LiVRhTl (F-43m)

LiVRhTl was modelled from LiTaRhAl (F-43m) by replacing Al by Tl, then replacing Ta by V.

Method
PBEsol: plane-wave DFT (GPAW), gave the structure
HSE06: hybrid DFT (VASP), relaxed for itself
PET-OMat-S+D3(BJ): machine-learned potential, relaxed for itself
r2SCAN: meta-GGA DFT (GPAW), relaxed for itself

Computing times, on virtual CPUs of a shared Intel Xeon server
Method | k-points | One run
PBEsol (GPAW) | 8×8×8 | 20 s on 2 CPUs
r2SCAN (GPAW) | 8×8×8 | 49 s on 2 CPUs
HSE06 (VASP) | 4×4×4 | not given
sX-LDA (VASP) | 4×4×4 | not given
RPA@r2SCAN (VASP) | n/a | not given
PET-OMat-S+D3(BJ) | n/a | under 1 s on 1 CPU
PBEsol+DMFT (w2dynamics) | 16×16×16 | not given
One run is the wall time to compute the 4-atom cell from scratch, at fixed geometry with those k-points, plus any analysis of its bands, orbitals and charges, which differs between methods. Semilocal runs correct the energies, forces and stresses of HSE06 (VASP) and sX-LDA (VASP) for a coarse k-mesh, and a single run's time leaves them out. The RPA's time for a cell covers about twenty starts of its program, on the primitive cell and several k-meshes, which count as one run. DMFT's k-points and times are for primitive cells, which can have fewer atoms, and one run covers its bands and all the iterations of its loop.

Spin-orbit coupling is left out of the properties listed below, though the crystal holds Tl. The HSE06 k-mesh is coarse, which can put its gap about 0.05 eV off.

Structure
data_LiVRhTl
_symmetry_space_group_name_H-M 'F-43m'
_symmetry_Int_Tables_number 216
_cell_length_a 6.205
_cell_length_b 6.205
_cell_length_c 6.205
_cell_angle_alpha 90
_cell_angle_beta 90
_cell_angle_gamma 90
loop_
_atom_site_label
_atom_site_fract_x
_atom_site_fract_y
_atom_site_fract_z
Li1 0 0 0
Tl1 0.25 0.25 0.75
Rh1 0 0 0.5
V1 0.25 0.25 0.25

Properties
Property | PBEsol | HSE06 | PET-OMat-S+D3(BJ) | r2SCAN
Band gap (eV) | 0.36 | 0.94 | n/a | 0.64
Formation energy (eV/atom) | −0.063 | −0.133 | −0.054 | −0.089
Volume per atom (Å³) | 14.93 | 14.93 | 14.75 | 15.22
Bulk modulus (GPa) | 141 | n/a | 150 | 138
Harmonic-mean electron mass (m_e) | 0.607 | 4.767 | n/a | n/a
Harmonic-mean hole mass (m_e) | 0.31 | 0.44 | n/a | 0.37
Shear modulus (GPa) | 37 | n/a | 29 | 34
Debye temperature from elasticity (K) | 261 | n/a | 232 | 250
Highest TO phonon at Γ (cm⁻¹) | 408 | n/a | 414 | 397

In PBEsol the gap is indirect; the conduction edge is mainly V d. Dynamical mean-field theory (PBEsol+DMFT in w2dynamics; U = 4.5 eV and J = 0.67 eV on Rh d; U = 4.9 eV and J = 0.64 eV on V d) describes the paramagnet at 600 K. Such results depend on U and J, and a gap is typically 0.6 eV off. The paramagnet is an insulator, whose states are 73% Rh and V d just below the gap and 93% just above. It has a gap of about 0.3 eV and no large unscreened d moment.

Stability
At 0 K, PBEsol finds no imaginary vibration at the zone centre. The RPA's numerical error is about 5 meV per atom in a crystal with a clear gap and 15 in one without, or at times three times that, so it doesn't resolve smaller differences. In RPA@r2SCAN (VASP), at the PBEsol geometry and so with some strain energy, this crystal's formation energy from the elements is −0.100 eV/atom.